Relaxed structures: TiAl2

Shear strain was applied to TiAl2 between [100] and [001]. The strain is the decrease of the right angle between them, in hundredths of a radian. Only the atoms relaxed in the strained cells.

TiAl2 (Cmmm), relaxed in mBEEF (VASP):
{"group": "Cmmm", "cell": {"a": 3.902, "b": 12.033, "c": 3.979}, "sites": [["Al", "2a", 0, 0, 0], ["Al", "2c", 0, 0.5, 0.5], ["Al", "4j", 0, 0.1728, 0.5], ["Ti", "4i", 0, 0.3431, 0]]}

TiAl2 (Cmmm), +2.25% shear strain between [100] and [001], relaxed in r2SCAN (our DFT code):
{"group": "C2/m", "cell": {"a": 3.914, "b": 12.076, "c": 3.991, "beta": 91.29}, "sites": [["Al", "2a", 0, 0, 0], ["Al", "2d", 0, 0.5, 0.5], ["Al", "4h", 0, 0.1725, 0.5], ["Ti", "4g", 0, 0.3436, 0]]}

TiAl2 (Cmmm), +2.25% shear strain between [100] and [001], relaxed in PBEsol (our DFT code):
{"group": "C2/m", "cell": {"a": 3.902, "b": 12.056, "c": 3.97, "beta": 91.29}, "sites": [["Al", "2a", 0, 0, 0], ["Al", "2d", 0, 0.5, 0.5], ["Al", "4h", 0, 0.1728, 0.5], ["Ti", "4g", 0, 0.3438, 0]]}

TiAl2 (Cmmm), +2.25% shear strain between [100] and [001], relaxed in LDA (GPAW):
{"group": "C2/m", "cell": {"a": 3.868, "b": 11.957, "c": 3.931, "beta": 91.29}, "sites": [["Al", "2a", 0, 0, 0], ["Al", "2d", 0, 0.5, 0.5], ["Al", "4h", 0, 0.1729, 0.5], ["Ti", "4g", 0, 0.3439, 0]]}

TiAl2 (Cmmm), +2.25% shear strain between [100] and [001], relaxed in mBEEF (VASP):
{"group": "C2/m", "cell": {"a": 3.902, "b": 12.034, "c": 3.98, "beta": 91.29}, "sites": [["Al", "2a", 0, 0, 0], ["Al", "2d", 0, 0.5, 0.5], ["Al", "4h", 0, 0.1728, 0.5], ["Ti", "4g", 0, 0.3431, 0]]}

TiAl2 (Cmmm), +2.25% shear strain between [100] and [001], relaxed in HSE06 (our DFT code):
{"group": "C2/m", "cell": {"a": 3.907, "b": 12.041, "c": 4.001, "beta": 91.29}, "sites": [["Al", "2a", 0, 0, 0], ["Al", "2d", 0, 0.5, 0.5], ["Al", "4h", 0, 0.1731, 0.5], ["Ti", "4g", 0, 0.3432, 0]]}

TiAl2 (Cmmm), +4.5% shear strain between [100] and [001], relaxed in r2SCAN (our DFT code):
{"group": "C2/m", "cell": {"a": 3.915, "b": 12.076, "c": 3.991, "beta": 92.58}, "sites": [["Al", "2a", 0, 0, 0], ["Al", "2d", 0, 0.5, 0.5], ["Al", "4h", 0, 0.1724, 0.5], ["Ti", "4g", 0, 0.3435, 0]]}

TiAl2 (Cmmm), +4.5% shear strain between [100] and [001], relaxed in PBEsol (our DFT code):
{"group": "C2/m", "cell": {"a": 3.903, "b": 12.056, "c": 3.971, "beta": 92.58}, "sites": [["Al", "2a", 0, 0, 0], ["Al", "2d", 0, 0.5, 0.5], ["Al", "4h", 0, 0.1728, 0.5], ["Ti", "4g", 0, 0.3437, 0]]}

TiAl2 (Cmmm), +4.5% shear strain between [100] and [001], relaxed in LDA (GPAW):
{"group": "C2/m", "cell": {"a": 3.869, "b": 11.957, "c": 3.932, "beta": 92.58}, "sites": [["Al", "2a", 0, 0, 0], ["Al", "2d", 0, 0.5, 0.5], ["Al", "4h", 0, 0.1729, 0.5], ["Ti", "4g", 0, 0.3439, 0]]}

TiAl2 (Cmmm), +4.5% shear strain between [100] and [001], relaxed in mBEEF (VASP):
{"group": "C2/m", "cell": {"a": 3.903, "b": 12.034, "c": 3.981, "beta": 92.58}, "sites": [["Al", "2a", 0, 0, 0], ["Al", "2d", 0, 0.5, 0.5], ["Al", "4h", 0, 0.1727, 0.5], ["Ti", "4g", 0, 0.3431, 0]]}

TiAl2 (Cmmm), +4.5% shear strain between [100] and [001], relaxed in HSE06 (our DFT code):
{"group": "C2/m", "cell": {"a": 3.907, "b": 12.041, "c": 4.002, "beta": 92.58}, "sites": [["Al", "2a", 0, 0, 0], ["Al", "2d", 0, 0.5, 0.5], ["Al", "4h", 0, 0.173, 0.5], ["Ti", "4g", 0, 0.3432, 0]]}

TiAl2 (Cmmm), +6.75% shear strain between [100] and [001], relaxed in r2SCAN (our DFT code):
{"group": "C2/m", "cell": {"a": 3.916, "b": 12.076, "c": 3.993, "beta": 93.87}, "sites": [["Al", "2a", 0, 0, 0], ["Al", "2d", 0, 0.5, 0.5], ["Al", "4h", 0, 0.1723, 0.5], ["Ti", "4g", 0, 0.3435, 0]]}

TiAl2 (Cmmm), +6.75% shear strain between [100] and [001], relaxed in PBEsol (our DFT code):
{"group": "C2/m", "cell": {"a": 3.904, "b": 12.056, "c": 3.972, "beta": 93.87}, "sites": [["Al", "2a", 0, 0, 0], ["Al", "2d", 0, 0.5, 0.5], ["Al", "4h", 0, 0.1727, 0.5], ["Ti", "4g", 0, 0.3437, 0]]}

TiAl2 (Cmmm), +6.75% shear strain between [100] and [001], relaxed in LDA (GPAW):
{"group": "C2/m", "cell": {"a": 3.87, "b": 11.957, "c": 3.933, "beta": 93.87}, "sites": [["Al", "2a", 0, 0, 0], ["Al", "2d", 0, 0.5, 0.5], ["Al", "4h", 0, 0.1728, 0.5], ["Ti", "4g", 0, 0.3438, 0]]}

TiAl2 (Cmmm), +6.75% shear strain between [100] and [001], relaxed in mBEEF (VASP):
{"group": "C2/m", "cell": {"a": 3.904, "b": 12.034, "c": 3.982, "beta": 93.87}, "sites": [["Al", "2a", 0, 0, 0], ["Al", "2d", 0, 0.5, 0.5], ["Al", "4h", 0, 0.1725, 0.5], ["Ti", "4g", 0, 0.3431, 0]]}

TiAl2 (Cmmm), +6.75% shear strain between [100] and [001], relaxed in HSE06 (our DFT code):
{"group": "C2/m", "cell": {"a": 3.909, "b": 12.041, "c": 4.003, "beta": 93.87}, "sites": [["Al", "2a", 0, 0, 0], ["Al", "2d", 0, 0.5, 0.5], ["Al", "4h", 0, 0.1729, 0.5], ["Ti", "4g", 0, 0.3432, 0]]}
